Relaxed structures from a DFT study of interstitial F in WS2 (P63/mmc)

They can include metastable forms and reference structures, such as a clean host or a free molecule. Learned potentials proposed many of the starting structures, and made any amorphous part.

A periodic cell (FS36W18, charge -1), relaxed in r2SCAN+rVV10:
55
Lattice="9.5115 0 0 4.7557 8.2372 0 0 0 12.4942" pbc="T T T"
F 14.255 8.222 0.011
S 1.609 0.934 1.638
S 4.76 0.934 1.642
S 7.91 0.931 1.639
S 3.183 3.664 1.643
S 6.334 3.662 1.643
S 9.516 3.662 1.621
S 4.756 6.388 1.642
S 7.925 6.417 1.62
S 11.102 6.415 1.622
W 3.169 1.833 3.213
W 6.337 1.835 3.214
W 9.509 1.827 3.181
W 4.754 4.572 3.216
W 7.925 4.578 3.18
W 11.092 4.577 3.182
W 6.333 7.325 3.181
W 9.507 7.322 3.181
W 12.681 7.323 3.183
S 1.58 0.916 4.749
S 7.937 0.917 4.749
S 9.513 3.668 4.736
S 4.759 6.421 4.75
S 7.929 6.413 4.734
S 11.096 6.412 4.736
S 4.759 0.907 4.759
S 3.159 3.674 4.761
S 6.361 3.675 4.76
S 9.507 1.815 7.739
S 7.91 4.563 7.729
S 11.106 4.562 7.726
S 6.329 7.32 7.739
S 9.507 7.332 7.727
S 12.688 7.32 7.738
S 3.17 1.827 7.75
S 6.339 1.826 7.752
S 4.754 4.572 7.752
W 1.587 0.914 9.305
W 4.76 0.916 9.305
W 7.931 0.911 9.307
W 3.175 3.661 9.305
W 6.344 3.661 9.307
W 9.514 3.664 9.274
W 4.758 6.41 9.308
W 7.931 6.404 9.274
W 11.096 6.404 9.272
S 9.511 1.847 10.845
S 7.933 4.576 10.845
S 11.085 4.575 10.844
S 6.36 7.307 10.847
S 9.509 7.305 10.844
S 12.653 7.302 10.847
S 3.165 1.824 10.864
S 6.341 1.822 10.866
S 4.752 4.574 10.866

A periodic cell (FS36W18, charge +1), relaxed in r2SCAN+rVV10:
55
Lattice="9.5115 0 0 4.7557 8.2372 0 0 0 12.4942" pbc="T T T"
S 7.928 0.922 1.63
S 6.341 3.662 1.628
S 9.517 3.661 1.628
S 4.76 6.409 1.629
S 7.927 6.417 1.628
S 11.097 6.409 1.628
S 1.56 0.904 1.668
S 4.779 0.909 1.661
S 3.174 3.681 1.657
W 3.167 1.827 3.2
W 6.344 1.83 3.199
W 9.501 1.83 3.202
W 4.757 4.578 3.196
W 7.925 4.577 3.182
W 11.093 4.579 3.194
W 6.335 7.314 3.201
W 9.512 7.317 3.197
W 12.679 7.319 3.187
S 6.35 3.669 4.748
S 9.509 3.67 4.749
S 7.93 6.404 4.75
S 1.584 0.916 4.759
S 4.759 0.917 4.756
S 7.926 0.911 4.754
S 3.173 3.666 4.754
S 4.752 6.409 4.753
S 11.103 6.41 4.75
S 3.174 1.833 7.772
S 6.369 1.843 7.768
S 9.482 1.841 7.766
S 4.78 4.594 7.769
S 7.928 4.577 7.798
S 11.07 4.595 7.766
S 6.334 7.29 7.765
S 9.515 7.287 7.764
S 12.676 7.317 7.803
W 1.525 0.88 9.298
W 4.829 0.872 9.303
W 3.17 3.75 9.308
W 7.93 0.931 9.354
W 6.344 3.663 9.354
W 9.52 3.66 9.351
W 4.771 6.403 9.355
W 7.929 6.416 9.35
W 11.086 6.401 9.356
S 3.174 1.831 10.576
S 6.342 1.827 10.913
S 9.513 1.825 10.911
S 4.757 4.579 10.915
S 7.928 4.577 10.914
S 11.09 4.578 10.921
S 6.338 7.323 10.912
S 9.51 7.316 10.919
S 12.678 7.318 10.916
F 3.141 1.779 12.175

A periodic cell (FS36W18, atomic moments summing to 0.8 μB), relaxed in r2SCAN+rVV10:
55
Lattice="9.5115 0 0 4.7557 8.2372 0 0 0 12.4942" pbc="T T T"
S 1.552 0.903 1.744
S 4.781 0.915 1.722
S 7.93 0.925 1.685
S 3.177 3.674 1.71
S 6.344 3.665 1.682
S 9.519 3.661 1.683
S 4.762 6.411 1.682
S 7.928 6.422 1.684
S 11.1 6.412 1.679
W 4.757 4.58 3.248
W 7.929 4.581 3.238
W 11.097 4.581 3.246
W 12.681 7.323 3.24
W 3.168 1.828 3.262
W 6.348 1.833 3.256
W 9.498 1.834 3.264
W 6.334 7.313 3.262
W 9.517 7.32 3.251
S 1.581 0.916 4.819
S 4.765 0.917 4.812
S 7.925 0.912 4.811
S 3.175 3.671 4.807
S 6.352 3.673 4.802
S 9.512 3.676 4.805
S 4.75 6.409 4.808
S 7.934 6.406 4.806
S 11.106 6.412 4.802
S 3.172 1.831 7.656
S 6.363 1.841 7.709
S 9.495 1.839 7.711
S 4.777 4.592 7.707
S 7.927 4.577 7.731
S 11.076 4.59 7.705
S 6.341 7.304 7.71
S 9.511 7.3 7.706
S 12.68 7.322 7.732
W 1.577 0.912 9.236
W 4.78 0.906 9.229
W 3.173 3.693 9.225
W 7.932 0.923 9.286
W 6.346 3.666 9.286
W 9.516 3.665 9.285
W 4.764 6.412 9.285
W 7.93 6.412 9.285
W 11.097 6.409 9.284
S 3.181 1.841 10.625
S 6.334 1.825 10.838
S 9.521 1.825 10.839
S 4.748 4.574 10.836
S 11.104 4.572 10.837
S 6.34 7.331 10.838
S 9.512 7.33 10.838
S 12.68 7.32 10.848
S 7.927 4.576 10.851
F 3.058 1.667 12.435

A periodic cell (FS76W38, charge -1), relaxed in r2SCAN+rVV10:
115
Lattice="-11.0967 -8.2372 0 -12.6819 5.4914 0 -6.341 0 -12.4942" pbc="T T T"
F -6.345 -0.004 -12.49
S -15.832 -7.307 -10.883
S -23.78 -4.571 -10.919
S -20.606 -4.583 -10.908
S -17.439 -4.584 -10.914
S -14.269 -4.584 -10.911
S -25.374 -1.822 -10.908
S -22.193 -1.826 -10.921
S -19.023 -1.827 -10.919
S -15.855 -1.829 -10.925
S -12.678 -1.827 -10.925
S -9.501 -1.821 -10.914
S -23.777 0.92 -10.919
S -20.6 0.927 -10.908
S -17.447 0.927 -10.909
S -14.269 0.923 -10.925
S -11.085 0.924 -10.91
S -7.948 0.932 -10.882
S -19.022 3.64 -10.881
S -15.862 3.671 -10.913
W -25.364 -3.657 -9.355
W -22.193 -3.655 -9.357
W -19.021 -3.656 -9.355
W -15.852 -3.657 -9.358
W -12.682 -3.655 -9.359
W -23.777 -0.911 -9.357
W -20.608 -0.912 -9.357
W -17.435 -0.911 -9.359
W -14.267 -0.911 -9.367
W -11.096 -0.911 -9.358
W -22.193 1.836 -9.355
W -15.852 1.835 -9.357
W -12.682 1.834 -9.359
W -17.438 -6.406 -9.343
W -14.261 -6.399 -9.324
W -7.923 -0.909 -9.342
W -19.023 1.827 -9.322
W -9.517 1.839 -9.324
W -17.44 4.582 -9.341
S -15.852 -7.317 -7.774
S -20.609 -4.555 -7.784
S -17.436 -4.566 -7.793
S -14.266 -4.555 -7.787
S -11.099 -4.57 -7.799
S -25.35 -1.832 -7.785
S -22.193 -1.826 -7.798
S -19.02 -1.825 -7.799
S -15.849 -1.825 -7.802
S -12.684 -1.824 -7.803
S -9.518 -1.828 -7.792
S -20.622 0.91 -7.784
S -17.423 0.909 -7.785
S -14.266 0.916 -7.803
S -11.112 0.912 -7.787
S -7.926 0.919 -7.773
S -19.023 3.665 -7.773
S -15.847 3.661 -7.791
S -12.682 3.663 -7.799
S -17.439 -6.408 -4.695
S -14.274 -6.406 -4.703
S -11.098 -6.409 -4.721
S -22.195 -3.664 -4.721
S -19.009 -3.657 -4.708
S -15.854 -3.661 -4.692
S -12.698 -3.654 -4.708
S -9.5 -3.655 -4.71
S -20.604 -0.917 -4.702
S -17.437 -0.921 -4.692
S -14.272 -0.92 -4.692
S -11.101 -0.92 -4.695
S -7.929 -0.919 -4.696
S -4.772 -0.912 -4.71
S -19.023 1.825 -4.696
S -15.855 1.81 -4.708
S -12.685 1.821 -4.702
S -9.512 1.81 -4.71
S -14.269 4.573 -4.722
W -12.681 -7.327 -3.153
W -20.604 -4.584 -3.17
W -11.099 -4.571 -3.171
W -22.198 -1.836 -3.152
W -15.86 3.654 -3.171
W -12.684 3.661 -3.152
W -17.438 -4.578 -3.135
W -14.269 -4.58 -3.137
W -7.928 -4.581 -3.14
W -19.025 -1.834 -3.136
W -15.855 -1.834 -3.128
W -12.686 -1.833 -3.135
W -9.513 -1.833 -3.137
W -6.344 -1.834 -3.138
W -17.439 0.91 -3.135
W -14.269 0.912 -3.137
W -11.1 0.912 -3.139
W -7.928 0.91 -3.138
W -4.757 0.912 -3.14
S -14.259 -6.417 -1.581
S -11.099 -6.385 -1.613
S -22.173 -3.677 -1.612
S -19.036 -3.669 -1.584
S -15.852 -3.668 -1.57
S -12.674 -3.672 -1.585
S -9.521 -3.671 -1.586
S -6.344 -3.665 -1.576
S -20.62 -0.924 -1.58
S -17.443 -0.918 -1.57
S -14.267 -0.915 -1.57
S -11.098 -0.917 -1.575
S -7.928 -0.919 -1.574
S -4.746 -0.923 -1.587
S -15.852 1.84 -1.584
S -12.682 1.839 -1.581
S -9.515 1.838 -1.586
S -6.341 1.826 -1.576
S -14.289 4.562 -1.613

A periodic cell (FS76W38, charge +1), relaxed in r2SCAN+rVV10:
115
Lattice="-11.0967 -8.2372 0 -12.6819 5.4914 0 -6.341 0 -12.4942" pbc="T T T"
S -23.788 -4.571 -10.903
S -20.609 -4.576 -10.912
S -17.428 -4.585 -10.892
S -14.268 -4.568 -10.853
S -22.204 -1.829 -10.902
S -19.023 -1.835 -10.915
S -15.852 -1.842 -10.905
S -12.683 -1.841 -10.904
S -9.511 -1.833 -10.913
S -23.79 0.907 -10.892
S -20.612 0.915 -10.914
S -17.438 0.916 -10.915
S -14.27 0.914 -10.914
S -11.098 0.914 -10.917
S -7.918 0.918 -10.902
S -19.017 3.666 -10.901
S -15.855 3.673 -10.892
S -15.865 -7.33 -10.845
S -25.354 -1.838 -10.849
W -20.608 -0.917 -9.353
W -17.439 -0.916 -9.354
W -11.098 -0.915 -9.353
W -19.026 1.828 -9.352
W -15.854 1.828 -9.35
W -12.683 1.828 -9.354
W -9.514 1.828 -9.352
W -17.447 -6.408 -9.317
W -14.269 -6.408 -9.301
W -25.363 -3.67 -9.319
W -22.194 -3.664 -9.347
W -19.024 -3.663 -9.348
W -15.857 -3.657 -9.321
W -12.679 -3.657 -9.321
W -23.773 -0.916 -9.319
W -14.268 -0.916 -9.35
W -7.929 -0.917 -9.347
W -22.194 1.829 -9.349
W -17.442 4.567 -9.317
S -20.609 -4.58 -7.792
S -17.45 -4.569 -7.769
S -14.268 -4.565 -7.753
S -11.085 -4.569 -7.77
S -25.355 -1.839 -7.752
S -22.178 -1.837 -7.78
S -19.023 -1.829 -7.794
S -15.855 -1.816 -7.782
S -12.68 -1.816 -7.782
S -9.515 -1.83 -7.792
S -20.607 0.912 -7.793
S -17.44 0.912 -7.795
S -14.267 0.914 -7.793
S -11.099 0.914 -7.794
S -7.944 0.909 -7.779
S -19.037 3.649 -7.779
S -15.853 3.643 -7.768
S -12.672 3.648 -7.78
S -15.864 -7.329 -7.75
S -17.433 -6.422 -4.684
S -14.282 -6.405 -4.684
S -11.15 -6.395 -4.736
S -22.211 -3.713 -4.738
S -19.006 -3.712 -4.736
S -15.844 -3.667 -4.687
S -12.696 -3.651 -4.688
S -9.544 -3.622 -4.733
S -20.607 -0.914 -4.737
S -17.387 -0.906 -4.733
S -14.254 -0.915 -4.684
S -11.105 -0.906 -4.684
S -7.926 -0.908 -4.686
S -4.747 -0.906 -4.684
S -15.838 1.836 -4.687
S -12.688 1.815 -4.686
S -9.513 1.811 -4.689
S -18.99 1.868 -4.732
S -14.277 4.571 -4.688
W -20.608 -4.581 -3.153
W -11.099 -4.574 -3.151
W -7.926 -4.49 -3.204
W -22.268 -1.874 -3.213
W -18.949 -1.876 -3.208
W -12.694 -7.317 -3.134
W -17.436 -4.59 -3.134
W -14.268 -4.578 -3.121
W -15.841 -1.827 -3.132
W -12.679 -1.828 -3.118
W -9.521 -1.823 -3.132
W -6.33 -1.825 -3.131
W -17.434 0.916 -3.149
W -14.266 0.911 -3.118
W -11.101 0.915 -3.119
W -7.924 0.914 -3.121
W -4.755 0.914 -3.116
W -12.684 3.648 -3.135
W -15.853 3.662 -3.121
S -20.61 -0.921 -1.938
S -14.266 -6.407 -1.557
S -11.096 -6.409 -1.595
S -22.195 -3.661 -1.596
S -19.022 -3.664 -1.594
S -15.855 -3.661 -1.566
S -12.673 -3.668 -1.567
S -9.512 -3.659 -1.591
S -6.341 -3.661 -1.59
S -17.437 -0.919 -1.592
S -14.266 -0.919 -1.557
S -11.095 -0.913 -1.556
S -7.926 -0.919 -1.565
S -4.754 -0.917 -1.556
S -15.862 1.824 -1.567
S -12.686 1.832 -1.557
S -9.511 1.841 -1.569
S -6.342 1.83 -1.557
S -14.263 4.576 -1.567
F -20.629 -0.953 -0.35

A periodic cell (FS36W18, charge -1), relaxed in r2SCAN+rVV10:
55
Lattice="9.5115 0 0 4.7557 8.2372 0 0 0 12.4942" pbc="T T T"
S 7.904 0.889 1.537
S 3.148 3.613 1.525
S 6.328 3.624 1.533
S 9.484 3.626 1.538
S 4.747 6.382 1.524
S 11.06 6.382 1.527
S 1.562 0.883 1.552
S 4.728 0.88 1.552
S 7.902 6.373 1.554
W 3.142 1.793 3.108
W 6.316 1.796 3.106
W 9.484 1.796 3.107
W 4.731 4.54 3.07
W 7.899 4.532 3.11
W 11.078 4.543 3.075
W 6.315 7.286 3.109
W 9.481 7.285 3.109
W 12.657 7.276 3.073
S 7.905 0.842 4.637
S 3.155 3.639 4.65
S 6.3 3.635 4.649
S 9.529 3.646 4.64
S 4.726 6.363 4.648
S 1.559 0.884 4.673
S 4.736 0.886 4.672
S 7.901 6.367 4.673
S 11.083 6.371 4.651
F 7.807 2.752 6.258
S 3.196 1.78 7.882
S 6.299 1.78 7.884
S 9.564 1.784 7.885
S 4.787 4.535 7.859
S 11.121 4.534 7.86
S 7.956 4.571 7.898
S 6.378 7.284 7.881
S 9.527 7.285 7.886
S 12.703 7.288 7.855
W 7.943 0.889 9.412
W 3.201 3.627 9.424
W 6.369 3.622 9.426
W 9.54 3.624 9.426
W 4.783 6.373 9.421
W 11.128 6.371 9.424
W 1.615 0.875 9.452
W 4.773 0.873 9.468
W 7.955 6.375 9.463
S 3.187 1.805 11.007
S 6.369 1.793 10.997
S 9.523 1.789 10.987
S 4.78 4.54 10.98
S 7.952 4.526 10.998
S 11.126 4.536 10.981
S 6.351 7.277 11.004
S 9.551 7.268 11.011
S 12.707 7.289 10.974

A periodic cell (FS76W38, charge -1), relaxed in r2SCAN+rVV10:
115
Lattice="-11.0967 -8.2372 0 -12.6819 5.4914 0 -6.341 0 -12.4942" pbc="T T T"
S -23.813 -4.585 -10.954
S -20.616 -4.585 -10.953
S -14.304 -4.582 -10.953
S -22.215 -1.832 -10.968
S -12.705 -1.814 -10.955
S -23.801 0.917 -10.968
S -20.628 0.917 -10.97
S -17.444 0.911 -10.955
S -19.042 3.68 -10.954
S -15.877 -7.319 -10.937
S -17.46 -4.578 -10.937
S -25.392 -1.833 -10.949
S -19.038 -1.834 -10.949
S -15.874 -1.832 -10.942
S -9.532 -1.821 -10.95
S -14.289 0.917 -10.942
S -11.117 0.918 -10.94
S -7.945 0.919 -10.938
S -15.876 3.664 -10.941
W -17.46 -6.406 -9.374
W -14.289 -6.406 -9.384
W -25.386 -3.66 -9.386
W -22.216 -3.668 -9.415
W -19.045 -3.66 -9.383
W -15.876 -3.661 -9.381
W -12.71 -3.657 -9.414
W -23.798 -0.913 -9.401
W -20.634 -0.912 -9.401
W -17.46 -0.914 -9.387
W -14.29 -0.913 -9.384
W -11.118 -0.915 -9.386
W -7.949 -0.915 -9.384
W -22.215 1.827 -9.401
W -19.039 1.836 -9.418
W -15.873 1.832 -9.383
W -12.705 1.83 -9.383
W -9.532 1.831 -9.381
W -17.46 4.579 -9.381
S -11.136 -4.565 -7.859
S -22.215 -1.851 -7.861
S -20.61 0.928 -7.861
S -15.869 -7.321 -7.816
S -20.639 -4.567 -7.83
S -17.461 -4.571 -7.816
S -14.277 -4.57 -7.831
S -25.375 -1.824 -7.828
S -19.055 -1.821 -7.829
S -15.876 -1.827 -7.822
S -12.701 -1.84 -7.832
S -9.534 -1.842 -7.829
S -17.47 0.921 -7.833
S -14.289 0.916 -7.82
S -11.119 0.914 -7.822
S -7.95 0.912 -7.816
S -19.047 3.65 -7.831
S -15.872 3.663 -7.821
S -12.696 3.669 -7.832
F -22.185 -0.001 -6.245
S -17.421 -6.407 -4.67
S -14.239 -6.411 -4.656
S -19.009 -3.65 -4.657
S -15.833 -3.663 -4.667
S -12.655 -3.669 -4.66
S -22.177 -3.648 -4.659
S -17.433 -0.92 -4.66
S -14.248 -0.919 -4.673
S -11.07 -0.923 -4.658
S -7.919 -0.922 -4.657
S -4.741 -0.916 -4.668
S -19.018 1.825 -4.661
S -15.84 1.831 -4.674
S -12.663 1.834 -4.673
S -9.495 1.833 -4.667
S -14.248 4.589 -4.658
S -11.098 -6.417 -4.628
S -9.496 -3.639 -4.627
S -20.574 -0.926 -4.628
W -12.671 -7.326 -3.072
W -20.591 -4.575 -3.103
W -17.42 -4.577 -3.106
W -14.249 -4.576 -3.102
W -11.076 -4.578 -3.087
W -7.912 -4.577 -3.088
W -22.176 -1.826 -3.087
W -18.999 -1.834 -3.074
W -15.834 -1.829 -3.109
W -12.665 -1.83 -3.106
W -9.494 -1.822 -3.073
W -6.324 -1.83 -3.104
W -17.421 0.916 -3.107
W -14.25 0.916 -3.116
W -11.081 0.916 -3.107
W -7.908 0.917 -3.106
W -4.74 0.916 -3.106
W -15.835 3.66 -3.109
W -12.665 3.662 -3.104
S -14.251 -0.911 -1.553
S -15.833 1.829 -1.553
S -12.669 1.828 -1.551
S -14.266 -6.401 -1.533
S -11.081 -6.407 -1.518
S -22.177 -3.67 -1.539
S -19.004 -3.676 -1.535
S -15.836 -3.658 -1.548
S -12.672 -3.656 -1.539
S -9.494 -3.659 -1.52
S -6.317 -3.658 -1.54
S -20.588 -0.915 -1.52
S -17.406 -0.908 -1.537
S -11.094 -0.905 -1.535
S -7.896 -0.905 -1.534
S -4.737 -0.917 -1.549
S -9.496 1.829 -1.548
S -6.324 1.831 -1.548
S -14.253 4.558 -1.535

A periodic cell (FS36W18, net moment 1 μB), relaxed in HSE06:
55
Lattice="9.5115 0 0 4.7557 8.2372 0 0 0 12.4942" pbc="T T T"
F 14.259 8.227 0.006
S 9.514 3.66 1.64
S 7.924 6.414 1.64
S 11.102 6.413 1.641
S 1.603 0.926 1.659
S 4.76 0.928 1.659
S 7.913 0.925 1.66
S 3.181 3.663 1.659
S 6.336 3.661 1.66
S 4.756 6.397 1.662
W 3.169 1.833 3.215
W 6.336 1.834 3.217
W 9.508 1.824 3.189
W 4.753 4.574 3.218
W 7.925 4.578 3.187
W 11.09 4.577 3.187
W 6.332 7.325 3.189
W 9.507 7.319 3.188
W 12.681 7.324 3.192
S 1.581 0.918 4.743
S 4.757 0.909 4.748
S 7.934 0.919 4.743
S 3.16 3.674 4.749
S 6.356 3.675 4.749
S 9.513 3.667 4.728
S 4.758 6.421 4.744
S 7.928 6.413 4.729
S 11.094 6.411 4.729
S 9.509 1.817 7.744
S 7.912 4.562 7.739
S 11.106 4.563 7.739
S 6.333 7.319 7.745
S 9.51 7.329 7.739
S 12.686 7.319 7.744
S 3.172 1.826 7.758
S 6.339 1.825 7.758
S 4.754 4.57 7.759
W 1.586 0.913 9.296
W 4.76 0.918 9.299
W 7.934 0.912 9.298
W 3.176 3.661 9.3
W 6.342 3.66 9.3
W 9.514 3.663 9.27
W 4.758 6.413 9.298
W 7.932 6.404 9.271
W 11.098 6.405 9.271
S 3.165 1.825 10.846
S 6.342 1.824 10.847
S 9.511 1.841 10.826
S 4.753 4.577 10.847
S 7.931 4.576 10.828
S 11.086 4.575 10.828
S 6.355 7.312 10.827
S 9.508 7.309 10.828
S 12.663 7.31 10.828

A periodic cell (FS36W18, net moment 1 μB), relaxed in HSE06:
55
Lattice="9.5115 0 0 4.7557 8.2372 0 0 0 12.4942" pbc="T T T"
S 4.78 0.915 1.73
S 7.93 0.926 1.699
S 3.177 3.672 1.718
S 6.344 3.664 1.696
S 9.519 3.66 1.698
S 4.762 6.411 1.697
S 7.927 6.423 1.699
S 11.099 6.412 1.693
S 1.55 0.903 1.752
W 4.755 4.579 3.248
W 7.928 4.581 3.238
W 11.097 4.58 3.246
W 12.68 7.322 3.241
W 3.166 1.827 3.259
W 6.345 1.832 3.256
W 9.498 1.832 3.265
W 6.332 7.314 3.263
W 9.516 7.321 3.251
S 1.581 0.916 4.807
S 4.764 0.918 4.799
S 7.924 0.912 4.799
S 3.174 3.669 4.793
S 6.352 3.674 4.787
S 9.512 3.677 4.791
S 4.749 6.407 4.794
S 7.935 6.406 4.792
S 11.105 6.411 4.788
S 3.173 1.832 7.672
S 6.365 1.842 7.723
S 9.494 1.839 7.725
S 4.778 4.593 7.721
S 7.928 4.578 7.746
S 11.075 4.591 7.718
S 6.34 7.304 7.724
S 9.512 7.3 7.72
S 12.681 7.322 7.746
W 1.58 0.913 9.238
W 4.78 0.908 9.231
W 3.175 3.693 9.226
W 7.934 0.924 9.286
W 6.347 3.666 9.285
W 9.518 3.665 9.285
W 4.766 6.413 9.284
W 7.931 6.414 9.285
W 11.096 6.409 9.284
S 3.183 1.842 10.623
S 6.334 1.825 10.823
S 9.523 1.825 10.825
S 4.748 4.574 10.822
S 7.927 4.577 10.836
S 11.106 4.573 10.823
S 6.341 7.334 10.825
S 9.512 7.332 10.824
S 12.68 7.32 10.834
F 3.054 1.657 12.432

A periodic cell (FS36W18, charge +1), relaxed in DD-RSH-CAM:
55
Lattice="9.5115 0 0 4.7557 8.2372 0 0 0 12.4942" pbc="T T T"
S 1.579 0.914 1.688
S 4.767 0.913 1.687
S 7.928 0.92 1.668
S 3.172 3.672 1.687
S 6.34 3.661 1.666
S 9.515 3.661 1.667
S 4.76 6.409 1.667
S 7.926 6.414 1.667
S 11.096 6.409 1.667
W 3.167 1.828 3.226
W 6.34 1.828 3.222
W 9.504 1.828 3.222
W 4.754 4.576 3.221
W 7.921 4.573 3.21
W 11.09 4.576 3.22
W 6.335 7.316 3.222
W 9.508 7.316 3.221
W 12.678 7.318 3.213
S 1.585 0.916 4.771
S 4.76 0.916 4.771
S 7.927 0.912 4.767
S 3.172 3.667 4.769
S 6.347 3.666 4.765
S 9.509 3.666 4.764
S 4.753 6.41 4.767
S 7.928 6.404 4.765
S 11.102 6.41 4.766
S 11.074 4.594 7.75
S 9.517 7.292 7.748
S 3.174 1.833 7.795
S 6.367 1.841 7.753
S 9.484 1.838 7.751
S 4.778 4.592 7.754
S 7.928 4.577 7.781
S 6.332 7.294 7.75
S 12.676 7.317 7.782
W 1.524 0.88 9.29
W 4.83 0.874 9.294
W 7.931 0.931 9.322
W 3.172 3.748 9.298
W 6.344 3.664 9.325
W 9.524 3.661 9.322
W 4.771 6.403 9.323
W 7.931 6.421 9.321
W 11.087 6.401 9.323
S 3.171 1.828 10.586
S 6.351 1.827 10.875
S 9.502 1.825 10.873
S 4.761 4.585 10.878
S 7.931 4.579 10.871
S 11.086 4.585 10.883
S 6.332 7.314 10.874
S 9.516 7.307 10.881
S 12.678 7.318 10.872
F 3.152 1.797 12.141

A periodic cell (FS36W18, net moment 1 μB), relaxed in DD-RSH-CAM:
55
Lattice="9.5115 0 0 4.7557 8.2372 0 0 0 12.4942" pbc="T T T"
F 14.26 8.229 0.004
S 1.607 0.93 1.65
S 4.76 0.929 1.646
S 3.181 3.663 1.646
S 6.336 3.662 1.648
S 9.514 3.661 1.627
S 7.925 6.414 1.627
S 11.102 6.413 1.627
S 7.909 0.928 1.651
S 4.756 6.393 1.653
W 3.169 1.833 3.207
W 6.336 1.833 3.209
W 9.508 1.825 3.179
W 4.753 4.574 3.209
W 7.925 4.578 3.178
W 11.091 4.577 3.178
W 6.333 7.325 3.179
W 9.507 7.32 3.178
W 12.681 7.324 3.181
S 1.581 0.919 4.737
S 4.757 0.908 4.742
S 7.934 0.919 4.737
S 3.16 3.675 4.742
S 6.356 3.675 4.743
S 9.513 3.667 4.721
S 4.758 6.421 4.737
S 7.929 6.413 4.722
S 11.095 6.411 4.722
S 7.912 4.562 7.745
S 11.106 4.562 7.745
S 9.509 7.329 7.745
S 3.172 1.826 7.765
S 6.338 1.825 7.766
S 9.509 1.816 7.75
S 4.754 4.57 7.766
S 6.332 7.319 7.751
S 12.686 7.319 7.75
W 1.586 0.913 9.306
W 4.76 0.917 9.309
W 7.934 0.912 9.308
W 3.176 3.661 9.309
W 6.342 3.66 9.31
W 9.514 3.663 9.279
W 4.758 6.413 9.309
W 7.931 6.404 9.279
W 11.098 6.405 9.28
S 9.51 1.845 10.835
S 7.931 4.576 10.84
S 11.086 4.575 10.841
S 6.358 7.309 10.836
S 9.508 7.309 10.841
S 12.659 7.307 10.837
S 3.165 1.824 10.86
S 6.342 1.823 10.861
S 4.752 4.577 10.86

A periodic cell (FS36W18, net moment 1 μB), relaxed in DD-RSH-CAM:
55
Lattice="9.5115 0 0 4.7557 8.2372 0 0 0 12.4942" pbc="T T T"
S 1.549 0.949 1.719
S 4.795 0.944 1.717
S 7.928 0.942 1.687
S 3.173 3.672 1.674
S 6.345 3.674 1.677
S 9.51 3.675 1.678
S 4.758 6.427 1.671
S 7.926 6.44 1.673
S 11.097 6.426 1.671
W 3.167 1.841 3.235
W 4.752 4.589 3.219
W 7.923 4.599 3.22
W 11.094 4.59 3.219
W 6.331 7.339 3.23
W 9.512 7.337 3.23
W 12.678 7.334 3.223
W 6.349 1.85 3.251
W 9.495 1.851 3.252
S 1.584 0.934 4.787
S 4.76 0.932 4.787
S 7.927 0.921 4.792
S 3.173 3.683 4.77
S 6.346 3.696 4.776
S 9.51 3.697 4.777
S 4.754 6.421 4.77
S 7.926 6.429 4.771
S 11.102 6.421 4.77
S 3.172 1.849 7.733
S 4.768 4.594 7.737
S 11.081 4.599 7.736
S 6.341 7.333 7.739
S 9.51 7.332 7.74
S 12.677 7.354 7.748
S 6.354 1.861 7.754
S 9.5 1.859 7.754
S 7.927 4.595 7.764
W 1.585 0.93 9.283
W 4.77 0.927 9.284
W 7.932 0.948 9.308
W 3.171 3.707 9.266
W 6.346 3.686 9.31
W 9.518 3.684 9.309
W 4.757 6.426 9.285
W 7.93 6.433 9.301
W 11.103 6.426 9.288
S 3.174 1.809 10.774
S 4.745 4.599 10.84
S 11.103 4.599 10.845
S 6.314 7.327 10.829
S 9.532 7.328 10.834
S 12.682 7.337 10.845
S 6.336 1.85 10.856
S 9.519 1.847 10.856
S 7.926 4.602 10.859
F 3.15 0.77 12.238

A periodic cell (FS36W18, net moment 1 μB), relaxed in HSE06:
55
Lattice="9.5115 0 0 4.7557 8.2372 0 0 0 12.4942" pbc="T T T"
S 1.545 0.948 1.72
S 4.797 0.946 1.718
S 7.927 0.942 1.687
S 3.172 3.665 1.668
S 6.346 3.674 1.677
S 9.508 3.674 1.677
S 4.757 6.427 1.67
S 7.926 6.44 1.673
S 11.097 6.426 1.67
W 3.167 1.84 3.231
W 6.35 1.851 3.249
W 4.751 4.588 3.213
W 7.923 4.6 3.218
W 11.095 4.589 3.214
W 6.332 7.338 3.227
W 9.513 7.339 3.226
W 12.678 7.335 3.22
W 9.495 1.852 3.25
S 1.583 0.933 4.782
S 4.759 0.932 4.782
S 7.926 0.921 4.788
S 3.172 3.681 4.762
S 6.344 3.697 4.771
S 9.511 3.698 4.771
S 4.752 6.419 4.763
S 7.927 6.43 4.766
S 11.101 6.419 4.763
S 3.172 1.85 7.737
S 4.768 4.596 7.743
S 11.081 4.599 7.741
S 6.343 7.336 7.746
S 9.509 7.334 7.746
S 6.353 1.861 7.76
S 9.502 1.859 7.76
S 7.927 4.596 7.768
S 12.679 7.353 7.753
W 1.588 0.932 9.289
W 4.766 0.929 9.289
W 7.932 0.947 9.31
W 3.17 3.706 9.268
W 6.345 3.686 9.312
W 9.516 3.684 9.312
W 4.758 6.426 9.289
W 7.93 6.432 9.304
W 11.103 6.426 9.29
S 3.175 1.813 10.781
S 4.746 4.598 10.84
S 11.102 4.599 10.843
S 6.317 7.327 10.83
S 9.533 7.327 10.833
S 12.681 7.337 10.845
S 9.518 1.848 10.857
S 6.337 1.85 10.856
S 7.926 4.601 10.859
F 3.155 0.768 12.242
